Relaxed structures: TiV2Se6

Sheets with different numbers of layers were taken from layered TiV2Se6, stacked as in the bulk. Each sheet stands free in vacuum, and its atoms and in-plane lattice relaxed.

A sheet of TiV2Se6 (C2/m), 1 layer, spin-polarized, relaxed in rVV10:
9
Lattice="3.4563 0 0 -1.7282 9.0011 0 0 0 16.1921" pbc="T T F"
Se 0 2.049 6.538
Se 1.728 5.017 6.497
Se 0 7.96 6.527
Ti 0 0 8.096
V 1.728 3.1 8.07
V 0 5.901 8.122
Se 1.728 1.041 9.665
Se 0 3.984 9.695
Se 1.728 6.952 9.654

A sheet of TiV2Se6 (C2/m), 2 layers, spin-polarized, relaxed in rVV10:
18
Lattice="3.4565 0 0 -1.7283 9.0066 0 0 0 22.5205" pbc="T T F"
Se 0 2.046 6.529
Se 1.728 5.013 6.492
Se 0 7.953 6.514
V 1.728 3.098 8.067
V 0 5.897 8.119
Ti 1.728 9.001 8.079
Se 1.728 1.033 9.649
Se 1.728 6.952 9.645
Se 0 3.981 9.688
Se 1.728 9.005 12.832
Se 1.728 2.946 12.872
Se 0 6.033 12.875
Ti 0 3.984 14.442
V 1.728 7.089 14.401
V 1.728 0.881 14.454
Se 0 1.933 15.992
Se 1.728 5.032 16.007
Se 0 7.973 16.028
